Relaxed structures: Cd5S2SeTe2

One point defect at a time was put into Cd5S2SeTe2: S vacancy (site 1 of 2); Se-on-S antisite (site 1 of 2). The perfect cell has 30 atoms. Its lattice was held, and the atoms relaxed.

Cd5S2SeTe2 (Cm), relaxed in LDA (SIESTA):
{"group": "Cm", "cell": {"a": 14.269, "b": 4.306, "c": 10.536, "beta": 119.91}, "sites": [["Cd", "2a", 0.0826, 0.5, 0.3886], ["Cd", "2a", 0.222, 0, 0.8307], ["Cd", "2a", 0.2983, 0.5, 0.1991], ["Cd", "2a", 0.4013, 0, 0.5727], ["Cd", "2a", 0.495, 0.5, 0.0075], ["S", "2a", 0.3066, 0.5, 0.9659], ["S", "2a", 0.3894, 0, 0.3288], ["Se", "2a", 0.0988, 0.5, 0.1512], ["Te", "2a", 0.0057, 0, 0.7519], ["Te", "2a", 0.2004, 0, 0.5537]]}

A neutral S vacancy (site 1 of 2) in Cd5S2SeTe2 (Cm), 30-atom cell, relaxed in HSE06 (our DFT code):
29
Lattice="7.2773 -6.5865 -0.0214 7.2773 6.5865 -0.0214 -5.3202 0 9.3456" pbc="T T T"
S 9.883 -2.194 0.283
S 2.642 0 0.26
S 9.883 2.194 0.283
Cd 3.173 -2.183 1.62
Cd 10.35 0 1.632
Cd 3.173 2.183 1.62
Te 5.9 -2.083 2.322
Te 13.097 0 2.264
Te 5.9 2.083 2.322
Cd 6.499 -4.35 3.859
Cd 6.499 4.35 3.859
Te 2.024 -2.099 4.192
Te 8.997 0 4.153
Te 2.024 2.099 4.192
Cd 6.02 0 4.435
Cd 2.741 -4.404 5.595
Cd 2.741 4.404 5.595
Cd 3.428 0 5.66
S 5.278 -4.447 6.135
S 5.278 4.447 6.135
Cd -1.247 0 7.428
Cd 6.009 -2.526 7.596
Cd 6.009 2.526 7.596
Se 1.461 0 7.725
Se 1.32 -4.383 7.901
Se 1.32 4.383 7.901
Cd 2.016 -2.125 9.23
Cd 2.016 2.125 9.23
Cd -5.227 0 9.287

A neutral S vacancy (site 1 of 2) in Cd5S2SeTe2 (Cm), 30-atom cell, relaxed in PBEsol (our DFT code):
29
Lattice="7.199 -6.5202 -0.0248 7.199 6.5202 -0.0248 -5.2675 0 9.2391" pbc="T T T"
S 9.771 -2.171 0.257
S 2.626 0 0.261
S 9.771 2.171 0.257
Cd 3.159 -2.177 1.58
Cd 10.216 0 1.588
Cd 3.159 2.177 1.58
Te 12.945 0 2.225
Te 5.851 -2.034 2.337
Te 5.851 2.034 2.337
Cd 6.432 -4.316 3.818
Cd 6.432 4.316 3.818
Te 2.022 -2.059 4.145
Te 8.892 0 4.103
Te 2.022 2.059 4.145
Cd 5.981 0 4.473
Cd 2.717 -4.355 5.535
Cd 2.717 4.355 5.535
Cd 3.396 0 5.637
S 5.22 -4.395 6.062
S 5.22 4.395 6.062
Cd -1.239 0 7.342
Cd 5.897 -2.381 7.413
Cd 5.897 2.381 7.413
Se 1.445 0 7.634
Se 1.286 -4.342 7.805
Se 1.286 4.342 7.805
Cd 1.973 -2.112 9.135
Cd 1.973 2.112 9.135
Cd -5.166 0 9.173

A neutral S vacancy (site 1 of 2) in Cd5S2SeTe2 (Cm), 30-atom cell, relaxed in r2SCAN (our DFT code):
29
Lattice="7.2714 -6.5887 -0.0313 7.2714 6.5887 -0.0313 -5.3286 0 9.3212" pbc="T T T"
S 9.866 -2.192 0.254
S 2.644 0 0.253
S 9.866 2.192 0.254
Cd 3.168 -2.193 1.598
Cd 10.319 0 1.601
Cd 3.168 2.193 1.598
Te 13.071 0 2.234
Te 5.893 -2.077 2.323
Te 5.893 2.077 2.323
Cd 6.492 -4.357 3.841
Cd 6.492 4.357 3.841
Te 8.984 0 4.132
Te 2.028 -2.089 4.18
Te 2.028 2.089 4.18
Cd 6.021 0 4.457
Cd 2.74 -4.402 5.575
Cd 2.74 4.402 5.575
Cd 3.447 0 5.665
S 5.269 -4.447 6.112
S 5.269 4.447 6.112
Cd -1.247 0 7.408
Cd 5.979 -2.474 7.524
Cd 5.979 2.474 7.524
Se 1.454 0 7.693
Se 1.302 -4.388 7.87
Se 1.302 4.388 7.87
Cd 1.987 -2.129 9.2
Cd 1.987 2.129 9.2
Cd -5.232 0 9.262

A neutral S vacancy (site 1 of 2) in Cd5S2SeTe2 (Cm), 30-atom cell, relaxed in LDA (SIESTA):
29
Lattice="7.1345 -6.4594 -0.0251 7.1345 6.4594 -0.0251 -5.2211 0 9.1516" pbc="T T T"
S 9.691 -2.143 0.205
S 9.691 2.143 0.205
S 2.619 0 0.275
Cd 3.16 -2.183 1.543
Cd 10.098 0 1.539
Cd 3.16 2.183 1.543
Te 12.819 0 2.191
Te 5.822 -2.003 2.373
Te 5.822 2.003 2.373
Cd 6.371 -4.306 3.818
Cd 6.371 4.306 3.818
Te 2.033 -2.035 4.111
Te 8.835 0 4.076
Te 2.033 2.035 4.111
Cd 5.972 0 4.522
Cd 2.715 -4.315 5.521
Cd 2.715 4.315 5.521
Cd 3.363 0 5.63
S 5.186 -4.313 6.041
S 5.186 4.313 6.041
Cd 5.749 -2.102 7.162
Cd 5.749 2.102 7.162
Cd -1.238 0 7.278
Se 1.433 0 7.583
Se 1.217 -4.311 7.725
Se 1.217 4.311 7.725
Cd 1.953 -2.118 9.063
Cd -5.103 0 9.066
Cd 1.953 2.118 9.063

A neutral Se-on-S antisite (site 1 of 2) in Cd5S2SeTe2 (Cm), 30-atom cell, relaxed in HSE06 (our DFT code):
30
Lattice="7.2773 -6.5865 -0.0214 7.2773 6.5865 -0.0214 -5.3202 0 9.3456" pbc="T T T"
S 9.91 -2.206 0.312
S 2.616 0 0.317
S 9.91 2.206 0.312
Cd 3.145 -2.182 1.595
Cd 10.455 0 1.551
Cd 3.145 2.182 1.595
Te 5.873 -2.206 2.275
Te 13.168 0 2.278
Te 5.873 2.206 2.275
Cd 6.446 -4.382 3.947
Cd 6.501 0 3.875
Cd 6.446 4.382 3.947
Te 9.3 0 4.131
Te 1.975 -2.209 4.165
Te 1.975 2.209 4.165
Cd 2.808 -4.393 5.702
Cd 2.719 0 5.698
Cd 2.808 4.393 5.702
S 5.313 -4.411 6.224
Se 5.316 0 6.23
S 5.313 4.411 6.224
Cd 5.973 -2.267 7.496
Cd -1.337 0 7.488
Cd 5.973 2.267 7.496
Se 1.34 -4.385 7.922
Se 1.301 0 7.943
Se 1.34 4.385 7.922
Cd 2.075 -2.197 9.247
Cd 2.075 2.197 9.247
Cd -5.226 0 9.27

A neutral Se-on-S antisite (site 1 of 2) in Cd5S2SeTe2 (Cm), 30-atom cell, relaxed in PBEsol (our DFT code):
30
Lattice="7.199 -6.5202 -0.0248 7.199 6.5202 -0.0248 -5.2675 0 9.2391" pbc="T T T"
S 9.806 -2.184 0.302
S 2.588 0 0.309
S 9.806 2.184 0.302
Cd 10.34 0 1.518
Cd 3.104 -2.158 1.567
Cd 3.104 2.158 1.567
Te 5.805 -2.184 2.245
Te 13.024 0 2.247
Te 5.805 2.184 2.245
Cd 6.424 0 3.832
Cd 6.368 -4.337 3.904
Cd 6.368 4.337 3.904
Te 1.949 -2.188 4.111
Te 9.197 0 4.072
Te 1.949 2.188 4.111
Cd 2.78 -4.349 5.63
Cd 2.689 0 5.628
Cd 2.78 4.349 5.63
S 5.253 -4.368 6.157
Se 5.256 0 6.165
S 5.253 4.368 6.157
Cd 5.91 -2.247 7.406
Cd -1.323 0 7.401
Cd 5.91 2.247 7.406
Se 1.324 -4.341 7.827
Se 1.324 4.341 7.827
Se 1.284 0 7.851
Cd 2.051 -2.175 9.14
Cd 2.051 2.175 9.14
Cd -5.174 0 9.166

A neutral Se-on-S antisite (site 1 of 2) in Cd5S2SeTe2 (Cm), 30-atom cell, relaxed in r2SCAN (our DFT code):
30
Lattice="7.2714 -6.5887 -0.0313 7.2714 6.5887 -0.0313 -5.3286 0 9.3212" pbc="T T T"
S 9.9 -2.208 0.293
S 2.611 0 0.306
S 9.9 2.208 0.293
Cd 10.438 0 1.521
Cd 3.131 -2.181 1.577
Cd 3.131 2.181 1.577
Te 5.859 -2.206 2.258
Te 13.15 0 2.251
Te 5.859 2.206 2.258
Cd 6.431 -4.383 3.928
Cd 6.487 0 3.859
Cd 6.431 4.383 3.928
Te 1.967 -2.21 4.148
Te 9.287 0 4.103
Te 1.967 2.21 4.148
Cd 2.805 -4.395 5.679
Cd 2.717 0 5.676
Cd 2.805 4.395 5.679
S 5.304 -4.413 6.204
Se 5.308 0 6.214
S 5.304 4.413 6.204
Cd 5.966 -2.27 7.465
Cd -1.339 0 7.465
Cd 5.966 2.27 7.465
Se 1.331 -4.386 7.892
Se 1.291 0 7.914
Se 1.331 4.386 7.892
Cd 2.059 -2.197 9.213
Cd -5.237 0 9.244
Cd 2.059 2.197 9.213

A neutral Se-on-S antisite (site 1 of 2) in Cd5S2SeTe2 (Cm), 30-atom cell, relaxed in LDA (SIESTA):
30
Lattice="7.1345 -6.4594 -0.0251 7.1345 6.4594 -0.0251 -5.2211 0 9.1516" pbc="T T T"
S 9.726 -2.164 0.302
S 2.569 0 0.305
S 9.726 2.164 0.302
Cd 3.068 -2.136 1.549
Cd 10.247 0 1.498
Cd 3.068 2.136 1.549
Te 5.749 -2.165 2.217
Te 12.91 0 2.224
Te 5.749 2.165 2.217
Cd 6.356 0 3.796
Cd 6.296 -4.293 3.874
Cd 6.296 4.293 3.874
Te 9.108 0 4.026
Te 1.922 -2.169 4.068
Te 1.922 2.169 4.068
Cd 2.763 -4.309 5.569
Cd 2.662 0 5.57
Cd 2.763 4.309 5.569
S 5.204 -4.329 6.107
Se 5.207 0 6.117
S 5.204 4.329 6.107
Cd 5.857 -2.233 7.339
Cd -1.311 0 7.331
Cd 5.857 2.233 7.339
Se 1.315 -4.301 7.749
Se 1.315 4.301 7.749
Se 1.273 0 7.78
Cd 2.048 -2.157 9.054
Cd -5.117 0 9.081
Cd 2.048 2.157 9.054
